Relaxed structures: SnGeSeTe

One point defect at a time was put into SnGeSeTe: Te vacancy; Ge-on-Te antisite; H interstitial. The perfect cell has 28 atoms. Its lattice was held, and the atoms relaxed.

SnGeSeTe (R3m), relaxed in PBEsol (VASP):
{"group": "R3m", "cell": {"a": 4.182, "c": 20.899}, "sites": [["Ge", "3a", 0, 0, 0.9852], ["Se", "3a", 0, 0, 0.2332], ["Sn", "3a", 0, 0, 0.4953], ["Te", "3a", 0, 0, 0.7233]]}

A neutral Te vacancy in SnGeSeTe (R3m), 28-atom cell, relaxed in PBEsol (VASP):
{"group": "R3", "cell": {"a": 11.064, "c": 20.899}, "sites": [["Ge", "3a", 0, 0, 0.0099], ["Ge", "9b", 0.0422, 0.8052, 0.6713], ["Ge", "9b", 0.1383, 0.4255, 0.01], ["Se", "3a", 0, 0, 0.2603], ["Se", "9b", 0.0301, 0.7769, 0.9326], ["Se", "9b", 0.1112, 0.417, 0.2523], ["Sn", "3a", 0, 0, 0.5223], ["Sn", "9b", 0.0583, 0.8209, 0.1855], ["Sn", "9b", 0.1698, 0.4536, 0.514], ["Te", "9b", 0.0543, 0.8123, 0.4176], ["Te", "9b", 0.145, 0.4236, 0.747]]}

A neutral Ge-on-Te antisite in SnGeSeTe (R3m), 28-atom cell, relaxed in PBEsol (VASP):
{"group": "R3", "cell": {"a": 11.064, "c": 20.899}, "sites": [["Ge", "3a", 0, 0, 0.0079], ["Ge", "3a", 0, 0, 0.7539], ["Ge", "9b", 0.0433, 0.8297, 0.6824], ["Ge", "9b", 0.1426, 0.4249, 0.0072], ["Se", "3a", 0, 0, 0.2548], ["Se", "9b", 0.0498, 0.8123, 0.9234], ["Se", "9b", 0.1427, 0.4329, 0.2589], ["Sn", "3a", 0, 0, 0.518], ["Sn", "9b", 0.0539, 0.8098, 0.1857], ["Sn", "9b", 0.1566, 0.4459, 0.5137], ["Te", "9b", 0.0489, 0.8104, 0.4127], ["Te", "9b", 0.1434, 0.4286, 0.7482]]}

A neutral H interstitial in SnGeSeTe (R3m), 28-atom cell, relaxed in PBEsol (VASP):
{"group": "R3", "cell": {"a": 11.064, "c": 20.899}, "sites": [["Ge", "3a", 0, 0, 0.7158], ["Ge", "9b", 0.0403, 0.8027, 0.3751], ["Ge", "9b", 0.1437, 0.4276, 0.7157], ["H", "3a", 0, 0, 0.579], ["Se", "3a", 0, 0, 0.9627], ["Se", "9b", 0.0533, 0.7925, 0.6321], ["Se", "9b", 0.1355, 0.4287, 0.962], ["Sn", "3a", 0, 0, 0.2245], ["Sn", "9b", 0.059, 0.82, 0.8893], ["Sn", "9b", 0.1667, 0.4563, 0.2268], ["Te", "3a", 0, 0, 0.4425], ["Te", "9b", 0.0494, 0.8095, 0.1217], ["Te", "9b", 0.1453, 0.4245, 0.4523]]}
